Crystal record: Hf2AgGa (Fm-3m)

This crystal was derived from Sc2AgGa (Fm-3m) by replacing Sc by Hf.

r2SCAN: meta-GGA DFT (our DFT code), gave the structure
PBEsol: plane-wave DFT (our DFT code), relaxed for itself
PET-MAD-S 1.6: machine-learned potential, relaxed for itself
rMS-RPBEl: meta-GGA DFT (VASP), relaxed for itself

Computing times, on virtual CPUs of a shared AMD EPYC server
Method | k-points | One run
r2SCAN (our DFT code) | 9×9×9 | 27 s on 1 CPU
r2SCAN (GPAW) | 9×9×9 | not given
PBEsol (our DFT code) | 9×9×9 | 19 s on 1 CPU
rMS-RPBEl (VASP) | 9×9×9 | not given
r2SCAN+rVV10 (VASP) | 9×9×9 | not given
PET-MAD-S 1.6 | n/a | under 1 s on 1 CPU
One run is the wall time to compute the 4-atom cell from scratch, at fixed geometry with those k-points, plus any analysis of its bands, orbitals and charges, which differs between methods.

The Fermi velocity is from interpolated bands, which at times puts it 10 to 20% too low. rMS-RPBEl is a regularised meta-GGA “made simple”, meant for molecules on metals. The density of states is a broadened average over interpolated bands, and can be 20% or more from the value at the Fermi level itself.

Property | r2SCAN | PBEsol | PET-MAD-S 1.6 | rMS-RPBEl
Formation energy (eV/atom) | −0.187 | −0.212 | −0.133 | −0.228
Volume per atom (Å³) | 18.76 | 18.39 | 18.76 | 18.74
Density of states at E_F (states/eV per atom) | 0.39 | 0.41 | n/a | 0.41
Highest phonon at Γ (cm⁻¹) | n/a | 169 | 166 | n/a
Mean Fermi velocity (10⁵ m/s) | 2.6 | 2.4 | n/a | 2.5

It has no band gap in r2SCAN, and the states at the Fermi level are mainly Hf d.

At 0 K, PBEsol finds almost no stiffness against one strain, though AM05 in the program VASP finds no imaginary vibration at the zone centre.

Cubic, Fm-3m (No. 225), with a = 6.696 Å
Hf 8c (1/4, 1/4, 1/4)
Ga 4b (0, 0, 1/2)
Ag 4a (0, 0, 0)